Crystal record: La2NiSb (Pnma)

The starting structure is a calculated one from the Open Quantum Materials Database.

Method
We optimised the atoms and lattice with plane-wave r2SCAN in our DFT code, keeping the symmetry. We then ran the hybrid HSE06 (our DFT code) on the result.

Computing times, on virtual CPUs of a shared Intel Xeon server
Method | k-points | One run
r2SCAN (our DFT code) | 4×7×3 | 95 s on 4 CPUs
r2SCAN (VASP) | 4×7×3 | not given
r2SCAN+rVV10 (our DFT code) | 4×7×3 | 1.8 min on 2 CPUs
HSE06 (our DFT code) | 4×7×3 | 2.4 min on 12 CPUs
HSE12s (our DFT code) | 4×7×3 | 2.8 min on 12 CPUs
One run is the wall time to compute the 16-atom cell from scratch, at fixed geometry with those k-points, plus any analysis of its bands, orbitals and charges, which differs between methods.

The properties listed below are for a state with no moment on Ni. HSE06 tends to make a metal's bands too wide and its moments too large, so a GGA is often nearer to measurement. The density of states is a broadened average over interpolated bands, and can be 20% or more from the value at the Fermi level itself.

Structure
The crystal is orthorhombic (Pnma). Its primitive cell in fractional coordinates:
a, b, c = 8.272, 4.591, 11.741 Å; α, β, γ = 90°, 90°, 90°
Ni 0.9333 0.25 0.0169
Ni 0.0667 0.75 0.9831
Ni 0.5667 0.75 0.5169
Ni 0.4333 0.25 0.4831
Sb 0.6715 0.25 0.1578
Sb 0.3285 0.75 0.8422
Sb 0.8285 0.75 0.6578
Sb 0.1715 0.25 0.3422
La 0.5388 0.25 0.6997
La 0.4612 0.75 0.3003
La 0.9612 0.75 0.1997
La 0.0388 0.25 0.8003
La 0.7802 0.25 0.4507
La 0.2198 0.75 0.5493
La 0.7198 0.75 0.9507
La 0.2802 0.25 0.0493

Properties
Property | r2SCAN | HSE06
Formation energy (eV/atom) | −0.913 | n/a
Volume per atom (Å³) | 27.87 | n/a
Density of states within 0.4 eV of E_F (states/eV per atom) | 0.74 | 0.61

It has no band gap in r2SCAN. It has none in HSE06 or HSE12s either.

Experiment
The measured lattice constant b is 4.522 Å (Schaefer et al., 2014), while r2SCAN gives 4.591 Å. The measured lattice constant a is 8.256 Å (Schaefer et al., 2014), while r2SCAN gives 8.272 Å. The measured lattice constant c is 11.955 Å (Schaefer et al., 2014), while r2SCAN gives 11.741 Å. The measured volume per atom is 27.9 Å³ (Schaefer et al., 2014), while r2SCAN gives 27.87 Å³.

Stability
At 0 K, PBEsol in our DFT code finds no imaginary vibration at the zone centre.